Computed properties of CaMg5SnGeO2 (Amm2)

CaMg5SnGeO2 was derived from Sr3SnO (Pm-3m) by making a 1 + 1 superlattice of Sn and Ge (110) planes, then replacing 16.7% of the Sr by Ca in an ordered pattern, then replacing Sr by Mg.

Method
VASP relaxed the cell in PBEsol, with PBE PAW potentials (O, Mg, Ca_sv, Ge_d, Sn_d), a 520 eV cutoff, Gaussian smearing of 0.1 eV. A copy was also relaxed with the machine-learned potential MACE-MPA-0 and LDA (our DFT code).

Computing times, on virtual CPUs of a shared Intel Xeon (Granite Rapids) server
Method | k-points | One run
PBEsol (VASP) | 7×5×5 | not given
LDA (our DFT code) | 7×5×5 | 26 s on 1 CPU
r2SCAN (our DFT code) | 7×5×5 | 58 s on 1 CPU
MACE-MPA-0 | n/a | under 1 s on 1 CPU
One run is the wall time to compute the 10-atom cell from scratch, at fixed geometry with those k-points, plus any analysis of its bands, orbitals and charges, which differs between methods.

The density of states is a broadened average over interpolated bands, and can be 20% or more from the value at the Fermi level itself.

Structure
Orthorhombic, Amm2 (No. 38), with a = 4.297 Å, b = 8.841 Å, c = 8.718 Å
O 4e (1/2, 0.236, 0.251)
Ca 2b (1/2, 0, 0.767)
Mg 2b (1/2, 0, 0.231), 4e (1/2, 0.258, 0.000), 4d (0, 0.233, 0.247)
Ge 2a (0, 0, 0.004)
Sn 2a (0, 0, 0.502)

Stability
At 0 K, PBEsol in our DFT code finds no imaginary vibration at the zone centre, though MACE-MPA-0 finds a vibration that is very soft or unstable.

Properties
Property | PBEsol | MACE-MPA-0 | LDA
Formation energy (eV/atom) | −1.208 | −1.201 | −1.314
Volume per atom (Å³) | 16.56 | 17.04 | 15.93
Bulk modulus (GPa) | n/a | 67 | n/a
Density of states at E_F (states/eV per atom) | 0.12 | n/a | 0.11
Shear modulus (GPa) | n/a | 41 | n/a
Highest phonon at Γ (cm⁻¹) | n/a | 351 | n/a

It has no band gap in PBEsol, and the states at the Fermi level are mainly Sn p and Ge p.